Relaxed structures: IrPt2PdSi4

Biaxial strain was applied to IrPt2PdSi4 in the (001) plane. Positive strain is tensile. Indices refer to the conventional cell of the ordered crystal (Pm). The atoms and the rest of the lattice relaxed, so that the only stress is the imposed one.

IrPt2PdSi4 (Pm), -1% biaxial strain in the (001) plane, relaxed in r2SCAN (VASP):
{"group": "Pm", "cell": {"a": 5.468, "b": 3.526, "c": 6.064, "beta": 90.38}, "sites": [["Ir", "1b", 0.9994, 0.5, 0.1958], ["Pd", "1b", 0.4988, 0.5, 0.3064], ["Pt", "1a", 0.4969, 0, 0.6938], ["Pt", "1a", 0.999, 0, 0.8051], ["Si", "1a", 0.1693, 0, 0.4175], ["Si", "1a", 0.6918, 0, 0.0839], ["Si", "1b", 0.318, 0.5, 0.9246], ["Si", "1b", 0.8269, 0.5, 0.5728]]}

IrPt2PdSi4 (Pm), -1% biaxial strain in the (001) plane, relaxed in PBE (VASP):
{"group": "Pm", "cell": {"a": 5.504, "b": 3.544, "c": 6.099, "beta": 90.36}, "sites": [["Ir", "1b", 0.999, 0.5, 0.1954], ["Pd", "1b", 0.4979, 0.5, 0.307], ["Pt", "1a", 0.4973, 0, 0.6933], ["Pt", "1a", 0.9993, 0, 0.8053], ["Si", "1a", 0.17, 0, 0.4166], ["Si", "1a", 0.692, 0, 0.0849], ["Si", "1b", 0.3181, 0.5, 0.9243], ["Si", "1b", 0.8263, 0.5, 0.5732]]}

IrPt2PdSi4 (Pm), +1% biaxial strain in the (001) plane, relaxed in r2SCAN (VASP):
{"group": "Pm", "cell": {"a": 5.579, "b": 3.597, "c": 5.96, "beta": 90.46}, "sites": [["Ir", "1b", 0.0012, 0.5, 0.1949], ["Pd", "1b", 0.5011, 0.5, 0.3068], ["Pt", "1a", 0.4937, 0, 0.6959], ["Pt", "1a", 0.9965, 0, 0.8043], ["Si", "1a", 0.1687, 0, 0.414], ["Si", "1a", 0.6939, 0, 0.0878], ["Si", "1b", 0.3165, 0.5, 0.9211], ["Si", "1b", 0.8284, 0.5, 0.5752]]}

IrPt2PdSi4 (Pm), +1% biaxial strain in the (001) plane, relaxed in PBE (VASP):
{"group": "Pm", "cell": {"a": 5.615, "b": 3.615, "c": 5.991, "beta": 90.43}, "sites": [["Ir", "1b", 0.0006, 0.5, 0.1946], ["Pd", "1b", 0.4998, 0.5, 0.3073], ["Pt", "1a", 0.4945, 0, 0.6954], ["Pt", "1a", 0.9971, 0, 0.8045], ["Si", "1a", 0.1696, 0, 0.413], ["Si", "1a", 0.6943, 0, 0.0889], ["Si", "1b", 0.3164, 0.5, 0.9205], ["Si", "1b", 0.8276, 0.5, 0.5758]]}

IrPt2PdSi4 (Pm), +2% biaxial strain in the (001) plane, relaxed in r2SCAN (VASP):
{"group": "Pm", "cell": {"a": 5.634, "b": 3.633, "c": 5.91, "beta": 90.51}, "sites": [["Ir", "1b", 0.0024, 0.5, 0.1944], ["Pd", "1b", 0.5027, 0.5, 0.3072], ["Pt", "1a", 0.4916, 0, 0.6968], ["Pt", "1a", 0.9949, 0, 0.8039], ["Si", "1a", 0.1683, 0, 0.4123], ["Si", "1a", 0.6948, 0, 0.0895], ["Si", "1b", 0.3159, 0.5, 0.9195], ["Si", "1b", 0.8294, 0.5, 0.5763]]}

IrPt2PdSi4 (Pm), +2% biaxial strain in the (001) plane, relaxed in PBE (VASP):
{"group": "Pm", "cell": {"a": 5.67, "b": 3.651, "c": 5.938, "beta": 90.48}, "sites": [["Ir", "1b", 0.0017, 0.5, 0.1941], ["Pd", "1b", 0.5011, 0.5, 0.3076], ["Pt", "1a", 0.4927, 0, 0.6963], ["Pt", "1a", 0.9957, 0, 0.8041], ["Si", "1a", 0.1693, 0, 0.4113], ["Si", "1a", 0.6952, 0, 0.0909], ["Si", "1b", 0.3158, 0.5, 0.9188], ["Si", "1b", 0.8285, 0.5, 0.577]]}

IrPt2PdSi4 (Pm), +2% biaxial strain in the (001) plane, other dimensions held, relaxed in r2SCAN (VASP):
{"group": "Pm", "cell": {"a": 5.634, "b": 3.633, "c": 6.011, "beta": 90.43}, "sites": [["Ir", "1b", 0.0036, 0.5, 0.1958], ["Pd", "1b", 0.5041, 0.5, 0.3061], ["Pt", "1a", 0.4898, 0, 0.6974], ["Pt", "1a", 0.9934, 0, 0.803], ["Si", "1a", 0.1694, 0, 0.4137], ["Si", "1a", 0.6966, 0, 0.0881], ["Si", "1b", 0.3149, 0.5, 0.9209], ["Si", "1b", 0.8282, 0.5, 0.575]]}

IrPt2PdSi4 (Pm), +2% biaxial strain in the (001) plane, other dimensions held, relaxed in PBE (VASP):
{"group": "Pm", "cell": {"a": 5.67, "b": 3.651, "c": 6.044, "beta": 90.4}, "sites": [["Ir", "1b", 0.0031, 0.5, 0.1954], ["Pd", "1b", 0.5027, 0.5, 0.3066], ["Pt", "1a", 0.4906, 0, 0.6968], ["Pt", "1a", 0.994, 0, 0.8033], ["Si", "1a", 0.1704, 0, 0.4126], ["Si", "1a", 0.6971, 0, 0.0893], ["Si", "1b", 0.3148, 0.5, 0.9203], ["Si", "1b", 0.8272, 0.5, 0.5756]]}
